Computed properties of Sr6Zn5Al (Cmmm)

The starting structure is a calculated one from the Alexandria database (agm006103787).

Method
Our DFT code relaxed the cell in r2SCAN, with our DFT code's soft PAW datasets, plane waves to 500 eV, Gaussian smearing of 0.1 eV. That geometry also served for the hybrid HSE06 (our DFT code). A copy was also relaxed with PBEsol (our DFT code) and the machine-learned potential PET-OMAD-S.

Computing times, on virtual CPUs of a shared AMD EPYC server
Method | k-points | One run
r2SCAN (our DFT code) | 6×6×4 | 1.7 min on 1 CPU
r2SCAN (VASP) | 6×6×4 | not given
PBEsol (our DFT code) | 6×6×4 | 58 s on 1 CPU
r2SCAN+D3(BJ)-ATM (our DFT code) | 6×6×4 | 86 s on 1 CPU
OFR2 (VASP) | 6×6×4 | not given
HSE06 (our DFT code) | 6×6×4 | 77 s on 8 CPUs
PET-OMAD-S | n/a | under 1 s on 1 CPU
One run is the wall time to compute the 12-atom cell from scratch, at fixed geometry with those k-points, plus any analysis of its bands, orbitals and charges, which differs between methods.

HSE06 tends to make a metal's bands too wide and its moments too large, so a GGA is often nearer to measurement. The density of states is a broadened average over interpolated bands, and can be 20% or more from the value at the Fermi level itself.

Structure
The crystal is orthorhombic (Cmmm). Its primitive cell in extended XYZ format, in Å:
12
Lattice="2.7426 -8.2526 0 2.7426 8.2526 0 0 0 7.87" pbc="T T T"
Al 2.743 0 3.935
Zn 2.743 0 0
Zn 2.743 -5.481 0
Zn 2.743 5.481 0
Zn 2.743 -5.642 3.935
Zn 2.743 5.642 3.935
Sr 0 0 1.928
Sr 0 0 5.942
Sr 2.743 -2.768 1.958
Sr 2.743 2.768 5.912
Sr 2.743 2.768 1.958
Sr 2.743 -2.768 5.912

Properties
Formation energy (eV/atom): r2SCAN gives −0.157, PBEsol gives −0.133, PET-OMAD-S gives −0.150
Volume per atom (Å³): r2SCAN gives 29.69, PBEsol gives 28.31, PET-OMAD-S gives 28.25
Bulk modulus (GPa): PBEsol gives 29, PET-OMAD-S gives 29
Density of states within 0.4 eV of E_F (states/eV per atom): r2SCAN gives 0.66, HSE06 gives 0.58, PBEsol gives 0.67
Shear modulus (GPa): PBEsol gives 19, PET-OMAD-S gives 20
Debye temperature from elasticity (K): PBEsol gives 230, PET-OMAD-S gives 235
Highest phonon at Γ (cm⁻¹): PBEsol gives 176, PET-OMAD-S gives 178

It has no band gap in r2SCAN. It has none in HSE06 either.

Stability
At 0 K, PBEsol finds no imaginary vibration at the zone centre.